Relaxed structures: MgGa2HfO6

In MgGa2HfO6, one Mg atom in 4 was replaced by Li or Zn. All runs used one cell of 40 atoms, in which the atoms and the lattice relaxed.

Li substituting for Mg in MgGa2HfO6 (R3), 1 in 4, spin-polarized, relaxed in r2SCAN (VASP):
{"group": "R3", "cell": {"a": 10.258, "c": 13.793}, "sites": [["Ga", "3a", 0, 0, 0.2935], ["Ga", "3a", 0, 0, 0.7958], ["Ga", "9b", 0.1667, 0.8324, 0.1206], ["Ga", "9b", 0.1678, 0.8302, 0.6259], ["Hf", "3a", 0, 0, 0.5048], ["Hf", "9b", 0.1668, 0.8328, 0.8372], ["Li", "3a", 0, 0, 0.9997], ["Mg", "9b", 0.1672, 0.3348, 0.3339], ["O", "9b", 0.0191, 0.3428, 0.2287], ["O", "9b", 0.0204, 0.8438, 0.2274], ["O", "9b", 0.022, 0.6784, 0.7274], ["O", "9b", 0.0224, 0.1786, 0.7284], ["O", "9b", 0.1518, 0.4722, 0.7282], ["O", "9b", 0.1531, 0.0079, 0.3954], ["O", "9b", 0.1567, 0.6768, 0.2277], ["O", "9b", 0.1582, 0.1485, 0.8914]]}

Li substituting for Mg in MgGa2HfO6 (R3), 1 in 4, spin-polarized, relaxed in PBEsol (VASP):
{"group": "R3", "cell": {"a": 10.271, "c": 13.772}, "sites": [["Ga", "3a", 0, 0, 0.2929], ["Ga", "3a", 0, 0, 0.7942], ["Ga", "9b", 0.1669, 0.833, 0.1195], ["Ga", "9b", 0.1683, 0.8302, 0.6254], ["Hf", "3a", 0, 0, 0.5054], ["Hf", "9b", 0.1669, 0.3345, 0.8369], ["Li", "3a", 0, 0, 0.0011], ["Mg", "9b", 0.1673, 0.3351, 0.3343], ["O", "9b", 0.0194, 0.3427, 0.2288], ["O", "9b", 0.0203, 0.8434, 0.2277], ["O", "9b", 0.0222, 0.6786, 0.7277], ["O", "9b", 0.0226, 0.1788, 0.7288], ["O", "9b", 0.1525, 0.0077, 0.3959], ["O", "9b", 0.1527, 0.4726, 0.7281], ["O", "9b", 0.1566, 0.6765, 0.2279], ["O", "9b", 0.1581, 0.1488, 0.8912]]}

Zn substituting for Mg in MgGa2HfO6 (R3), 1 in 4, relaxed in r2SCAN (VASP):
{"group": "R3", "cell": {"a": 10.271, "c": 13.782}, "sites": [["Ga", "3a", 0, 0, 0.2927], ["Ga", "3a", 0, 0, 0.7888], ["Ga", "9b", 0.0002, 0.5, 0.2927], ["Ga", "9b", 0.1664, 0.8323, 0.1209], ["Hf", "3a", 0, 0, 0.5032], ["Hf", "9b", 0.0009, 0.5004, 0.5035], ["Mg", "9b", 0.1667, 0.8332, 0.3337], ["O", "9b", 0.019, 0.8424, 0.2274], ["O", "9b", 0.0197, 0.3424, 0.2277], ["O", "9b", 0.0218, 0.1792, 0.7282], ["O", "9b", 0.0221, 0.6792, 0.7279], ["O", "9b", 0.154, 0.0088, 0.3949], ["O", "9b", 0.1555, 0.477, 0.728], ["O", "9b", 0.1577, 0.6771, 0.2276], ["O", "9b", 0.1583, 0.1475, 0.893], ["Zn", "3a", 0, 0, 0.0081]]}

Zn substituting for Mg in MgGa2HfO6 (R3), 1 in 4, relaxed in PBEsol (VASP):
{"group": "R3", "cell": {"a": 10.278, "c": 13.768}, "sites": [["Ga", "3a", 0, 0, 0.2919], ["Ga", "3a", 0, 0, 0.7882], ["Ga", "9b", 0, 0.4999, 0.292], ["Ga", "9b", 0.1663, 0.8323, 0.1202], ["Hf", "3a", 0, 0, 0.5033], ["Hf", "9b", 0.0007, 0.5004, 0.5036], ["Mg", "9b", 0.1667, 0.8332, 0.3341], ["O", "9b", 0.019, 0.8422, 0.2277], ["O", "9b", 0.0196, 0.3423, 0.2277], ["O", "9b", 0.0222, 0.1796, 0.7285], ["O", "9b", 0.0224, 0.6797, 0.7282], ["O", "9b", 0.1537, 0.009, 0.3951], ["O", "9b", 0.156, 0.4771, 0.7282], ["O", "9b", 0.1577, 0.6771, 0.2277], ["O", "9b", 0.1579, 0.1475, 0.8933], ["Zn", "3a", 0, 0, 0.0079]]}
